Relaxed structures: Ti3Se4

In Ti3Se4, one Se atom in 16 (4-fold site) was replaced by P, S or Te. All runs used one cell of 28 atoms, in which the atoms and the lattice relaxed.

P substituting for Se (4-fold site) in Ti3Se4 (P63/m), 1 in 16, relaxed in PBEsol:
28
Lattice="0 0 -6.9839 4.8668 -8.4412 0 -4.9323 -8.4791 0" pbc="T T T"
Se -0.053 -11.287 -6.116
Se -1.74 -8.012 -6.112
Se 2.913 -5.942 -6.098
Ti -1.874 -5.407 -6.119
Ti 1.119 -4.133 -6.114
Se -1.222 -2.947 -6.114
Ti 0.736 -7.395 -6.047
Se 1.181 -13.906 -4.365
Ti -1.178 -12.791 -4.365
Ti 1.824 -11.427 -4.365
Se -2.976 -10.999 -4.365
Ti -0.794 -9.564 -4.365
P 1.559 -8.937 -4.365
Se -0.016 -5.627 -4.365
Ti 0.736 -7.395 -2.683
Se -0.053 -11.287 -2.614
Se -1.74 -8.012 -2.617
Se 2.913 -5.942 -2.632
Ti -1.874 -5.407 -2.611
Ti 1.119 -4.133 -2.616
Se -1.222 -2.947 -2.616
Se 1.168 -13.953 -0.873
Ti -1.181 -12.81 -0.873
Ti 1.827 -11.502 -0.873
Se -2.971 -10.999 -0.873
Ti -0.789 -9.562 -0.873
Se 1.667 -8.902 -0.873
Se 0.003 -5.662 -0.873

S substituting for Se (4-fold site) in Ti3Se4 (P63/m), 1 in 16, relaxed in PBEsol:
28
Lattice="0 0 -6.9906 4.8766 -8.4186 0 -4.9182 -8.4427 0" pbc="T T T"
Se -0.031 -11.247 -6.122
Se -1.735 -7.989 -6.116
Ti 0.731 -7.373 -6.056
Se 2.919 -5.93 -6.105
Ti -1.865 -5.387 -6.125
Ti 1.124 -4.126 -6.122
Se -1.213 -2.931 -6.117
Se 1.201 -13.867 -4.369
Ti -1.154 -12.745 -4.369
Ti 1.837 -11.392 -4.369
Se -2.957 -10.956 -4.369
Ti -0.767 -9.523 -4.369
S 1.554 -8.888 -4.369
Se -0.012 -5.608 -4.369
Ti 0.731 -7.373 -2.682
Se -0.031 -11.247 -2.616
Se -1.735 -7.989 -2.622
Se 2.919 -5.93 -2.633
Ti -1.865 -5.387 -2.613
Ti 1.124 -4.126 -2.617
Se -1.213 -2.931 -2.621
Se 1.188 -13.907 -0.874
Ti -1.16 -12.764 -0.874
Ti 1.845 -11.453 -0.874
Se -2.949 -10.956 -0.874
Ti -0.764 -9.525 -0.874
Se 1.69 -8.861 -0.874
Se 0.008 -5.646 -0.874

Te substituting for Se (4-fold site) in Ti3Se4 (P63/m), 1 in 16, relaxed in PBEsol:
28
Lattice="0 0 -7.0225 4.9205 -8.5765 0 -4.8569 -8.5398 0" pbc="T T T"
Ti 0.752 -7.408 -6.214
Se 2.931 -5.966 -6.161
Se 0.047 -11.399 -6.137
Se -1.682 -8.122 -6.144
Ti -1.866 -5.499 -6.135
Ti 1.131 -4.185 -6.138
Se -1.206 -3.047 -6.148
Se 1.224 -14.163 -4.389
Ti -1.085 -12.915 -4.389
Ti 1.905 -11.729 -4.389
Se -2.874 -11.11 -4.389
Ti -0.686 -9.66 -4.389
Te 1.973 -8.976 -4.389
Se 0.017 -5.721 -4.389
Se 0.047 -11.399 -2.641
Se -1.682 -8.122 -2.634
Ti 0.752 -7.408 -2.565
Se 2.931 -5.966 -2.617
Ti -1.866 -5.499 -2.643
Ti 1.131 -4.185 -2.64
Se -1.206 -3.047 -2.63
Se 1.241 -14.108 -0.878
Ti -1.078 -12.887 -0.878
Ti 1.897 -11.654 -0.878
Se -2.887 -11.109 -0.878
Ti -0.704 -9.661 -0.878
Se 1.744 -9.008 -0.878
Se -0.008 -5.676 -0.878
